Relaxed structures: BaSrAg2Te2F2

In BaSrAg2Te2F2, one Sr atom in 4 was replaced by Ca, Y or Pb. All runs used one cell of 32 atoms, in which the atoms and the lattice relaxed.

BaSrAg2Te2F2 (P4mm), relaxed in optB88-vdW (CP2K):
{"group": "P4mm", "cell": {"a": 4.477, "c": 9.755}, "sites": [["Ag", "2c", 0, 0.5, 0.0001], ["Ba", "1a", 0, 0, 0.3606], ["F", "2c", 0, 0.5, 0.5156], ["Sr", "1b", 0.5, 0.5, 0.6454], ["Te", "1a", 0, 0, 0.8038], ["Te", "1b", 0.5, 0.5, 0.1976]]}

Ca substituting for Sr in BaSrAg2Te2F2 (P4mm), 1 in 4, relaxed in r2SCAN (our DFT code):
{"group": "I4mm", "cell": {"a": 8.832, "c": 19.459}, "sites": [["Ag", "8d", 0, 0.2495, 0.7491], ["Ag", "8d", 0, 0.251, 0.2519], ["Ba", "8c", 0.2492, 0.2492, 0.0681], ["Ca", "2a", 0, 0, 0.9364], ["F", "8d", 0, 0.2394, 0.9906], ["F", "8d", 0, 0.252, 0.4916], ["Sr", "2a", 0, 0, 0.4271], ["Sr", "4b", 0, 0.5, 0.4269], ["Te", "2a", 0, 0, 0.1557], ["Te", "2a", 0, 0, 0.6525], ["Te", "4b", 0, 0.5, 0.1532], ["Te", "8c", 0.2471, 0.2471, 0.8463]]}

Ca substituting for Sr in BaSrAg2Te2F2 (P4mm), 1 in 4, relaxed in PBEsol (our DFT code):
{"group": "I4mm", "cell": {"a": 8.739, "c": 18.98}, "sites": [["Ag", "8d", 0, 0.2493, 0.7487], ["Ag", "8d", 0, 0.2513, 0.2519], ["Ba", "8c", 0.2492, 0.2492, 0.0696], ["Ca", "2a", 0, 0, 0.9351], ["F", "8d", 0, 0.24, 0.9907], ["F", "8d", 0, 0.2519, 0.4917], ["Sr", "2a", 0, 0, 0.4258], ["Sr", "4b", 0, 0.5, 0.4255], ["Te", "2a", 0, 0, 0.1561], ["Te", "2a", 0, 0, 0.6523], ["Te", "4b", 0, 0.5, 0.1534], ["Te", "8c", 0.2468, 0.2468, 0.8461]]}

Ca substituting for Sr in BaSrAg2Te2F2 (P4mm), 1 in 4, relaxed in optB88-vdW (CP2K):
{"group": "I4mm", "cell": {"a": 8.905, "c": 19.553}, "sites": [["Ag", "8d", 0, 0.2495, 0.7488], ["Ag", "8d", 0, 0.2512, 0.2525], ["Ba", "8c", 0.249, 0.249, 0.0692], ["Ca", "2a", 0, 0, 0.9347], ["F", "8d", 0, 0.2401, 0.9904], ["F", "8d", 0, 0.2525, 0.4914], ["Sr", "2a", 0, 0, 0.4261], ["Sr", "4b", 0, 0.5, 0.4259], ["Te", "2a", 0, 0, 0.1536], ["Te", "2a", 0, 0, 0.6495], ["Te", "4b", 0, 0.5, 0.1506], ["Te", "8c", 0.2463, 0.2463, 0.849]]}

Y substituting for Sr in BaSrAg2Te2F2 (P4mm), 1 in 4, relaxed in r2SCAN (our DFT code):
{"group": "I4mm", "cell": {"a": 8.815, "c": 19.588}, "sites": [["Ag", "8d", 0, 0.233, 0.2553], ["Ag", "8d", 0, 0.2509, 0.7482], ["Ba", "8c", 0.2472, 0.2472, 0.5694], ["F", "8d", 0, 0.2363, 0.9886], ["F", "8d", 0, 0.2538, 0.4909], ["Sr", "2a", 0, 0, 0.4234], ["Sr", "4b", 0, 0.5, 0.424], ["Te", "2a", 0, 0, 0.1413], ["Te", "2a", 0, 0, 0.6527], ["Te", "4b", 0, 0.5, 0.1562], ["Te", "8c", 0.2395, 0.2395, 0.8479], ["Y", "2a", 0, 0, 0.9433]]}

Y substituting for Sr in BaSrAg2Te2F2 (P4mm), 1 in 4, relaxed in PBEsol (our DFT code):
{"group": "I4mm", "cell": {"a": 8.73, "c": 19.066}, "sites": [["Ag", "8d", 0, 0.2379, 0.2543], ["Ag", "8d", 0, 0.2505, 0.748], ["Ba", "8c", 0.2474, 0.2474, 0.5711], ["F", "8d", 0, 0.2368, 0.9889], ["F", "8d", 0, 0.2541, 0.4912], ["Sr", "2a", 0, 0, 0.4225], ["Sr", "4b", 0, 0.5, 0.4226], ["Te", "2a", 0, 0, 0.145], ["Te", "2a", 0, 0, 0.6524], ["Te", "4b", 0, 0.5, 0.1557], ["Te", "8c", 0.2404, 0.2404, 0.8473], ["Y", "2a", 0, 0, 0.9425]]}

Y substituting for Sr in BaSrAg2Te2F2 (P4mm), 1 in 4, relaxed in optB88-vdW (CP2K):
{"group": "I4mm", "cell": {"a": 8.892, "c": 19.67}, "sites": [["Ag", "8d", 0, 0.2355, 0.2554], ["Ag", "8d", 0, 0.2517, 0.7481], ["Ba", "8c", 0.2479, 0.2479, 0.5704], ["F", "8d", 0, 0.2354, 0.9882], ["F", "8d", 0, 0.2548, 0.4907], ["Sr", "2a", 0, 0, 0.4233], ["Sr", "4b", 0, 0.5, 0.4231], ["Te", "2a", 0, 0, 0.1412], ["Te", "2a", 0, 0, 0.65], ["Te", "4b", 0, 0.5, 0.153], ["Te", "8c", 0.2385, 0.2385, 0.8506], ["Y", "2a", 0, 0, 0.9418]]}

Pb substituting for Sr in BaSrAg2Te2F2 (P4mm), 1 in 4, relaxed in r2SCAN (our DFT code):
{"group": "I4mm", "cell": {"a": 8.886, "c": 19.599}, "sites": [["Ag", "8d", 0, 0.2493, 0.7482], ["Ag", "8d", 0, 0.2554, 0.2512], ["Ba", "8c", 0.2476, 0.2476, 0.0666], ["F", "8d", 0, 0.2462, 0.492], ["F", "8d", 0, 0.2692, 0.9969], ["Pb", "2a", 0, 0, 0.9019], ["Sr", "2a", 0, 0, 0.431], ["Sr", "4b", 0, 0.5, 0.4303], ["Te", "2a", 0, 0, 0.1601], ["Te", "2a", 0, 0, 0.6533], ["Te", "4b", 0, 0.5, 0.1553], ["Te", "8c", 0.2474, 0.2474, 0.8463]]}

Pb substituting for Sr in BaSrAg2Te2F2 (P4mm), 1 in 4, relaxed in PBEsol (our DFT code):
{"group": "I4mm", "cell": {"a": 8.804, "c": 19.103}, "sites": [["Ag", "8d", 0, 0.2491, 0.7491], ["Ag", "8d", 0, 0.2538, 0.2508], ["Ba", "8c", 0.2475, 0.2475, 0.0678], ["F", "8d", 0, 0.2458, 0.4921], ["F", "8d", 0, 0.2712, 0.9978], ["Pb", "2a", 0, 0, 0.8942], ["Sr", "2a", 0, 0, 0.4299], ["Sr", "4b", 0, 0.5, 0.4292], ["Te", "2a", 0, 0, 0.1592], ["Te", "2a", 0, 0, 0.6539], ["Te", "4b", 0, 0.5, 0.1559], ["Te", "8c", 0.2492, 0.2492, 0.8461]]}

Pb substituting for Sr in BaSrAg2Te2F2 (P4mm), 1 in 4, relaxed in optB88-vdW (CP2K):
{"group": "I4mm", "cell": {"a": 8.977, "c": 19.62}, "sites": [["Ag", "8d", 0, 0.2502, 0.749], ["Ag", "8d", 0, 0.2546, 0.2506], ["Ba", "8c", 0.2485, 0.2485, 0.068], ["F", "8d", 0, 0.2458, 0.4919], ["F", "8d", 0, 0.2687, 0.9958], ["Pb", "2a", 0, 0, 0.9071], ["Sr", "2a", 0, 0, 0.4298], ["Sr", "4b", 0, 0.5, 0.4286], ["Te", "2a", 0, 0, 0.1558], ["Te", "2a", 0, 0, 0.6515], ["Te", "4b", 0, 0.5, 0.1523], ["Te", "8c", 0.2491, 0.2491, 0.8487]]}
